Crystal record: VIr4Ge3 (I4/mmm)

This crystal was modelled from VRu4Ge3 (I4/mmm) by replacing Ru by Ir.

Method
We optimised the atoms and lattice with plane-wave PBEsol in VASP, keeping the symmetry. For comparison we relaxed it with the machine-learned potential PET-OMat-S.

Computing times, on virtual CPUs of a shared Intel Xeon server
Method | k-points | One run
PBEsol (VASP) | 9×9×9 | not given
SCAN (VASP) | 9×9×9 | not given
PET-OMat-S | n/a | under 1 s on 1 CPU
PBEsol+DMFT (w2dynamics) | 10×10×10 | 11 min on 8 CPUs
One run is the wall time to compute the 8-atom cell from scratch, at fixed geometry with those k-points, plus any analysis of its bands, orbitals and charges, which differs between methods. DMFT's k-points and times are for primitive cells, which can have fewer atoms, and one run covers its bands and all the iterations of its loop.

The cell's proportions changed by 23% as it relaxed. A machine-learned potential finds that this structure, once disturbed, distorts and gains at least 95 meV per atom. The anisotropy is the energy with the spins across an axis, as a mean over such directions, less that with them along it. Here that axis is the crystal's main axis of symmetry. It is the spin-orbit part alone, with no dipolar or shape energy, for a perfectly ordered crystal at 0 K, from the magnetic force theorem on a finer k-mesh than the one listed (in the first method, 16×16×16). In tests on 17 metals, PBEsol gave the measured sign for 16, but came within a factor of two for only 10. The spins were started parallel, and another order may lie lower.

Structure
The crystal is tetragonal (I4/mmm). Its primitive cell in extended XYZ format, in Å:
8
Lattice="0 -4.0116 0 -4.0116 0 0 2.0058 -2.0058 -7.0155" pbc="T T T"
V 0 0 0
Ge -2.006 -2.006 0
Ge -2.006 -2.006 -3.453
Ge 0 -4.012 -3.563
Ir -2.006 -4.012 -5.253
Ir 0 -2.006 -1.763
Ir 0 -2.006 -5.253
Ir -2.006 -4.012 -1.763

Properties
Formation energy (eV/atom): PBEsol gives −0.165, PET-OMat-S gives −0.129
Spin moment per atom (μB): PBEsol gives 0.18
Volume per atom (Å³): PBEsol gives 14.11, PET-OMat-S gives 14.65
Magnetocrystalline anisotropy (positive for an easy axis), in meV/atom: PBEsol gives 0.063

It has no band gap in PBEsol, and the states at the Fermi level are mainly Ir d and V d. Dynamical mean-field theory (PBEsol+DMFT in w2dynamics; U = 4.9 eV and J = 0.64 eV on V d) describes the paramagnet at 600 K. Such results depend on U and J. The paramagnet is a metal whose quasiparticles are damped, so its mass enhancement is rough. It has a mass enhancement of 2.4 and unscreened d moments of up to 1.4 μB.

Stability
At 0 K, PET-OMat-S finds it unstable, with imaginary vibration at the zone centre (down to 37i cm⁻¹).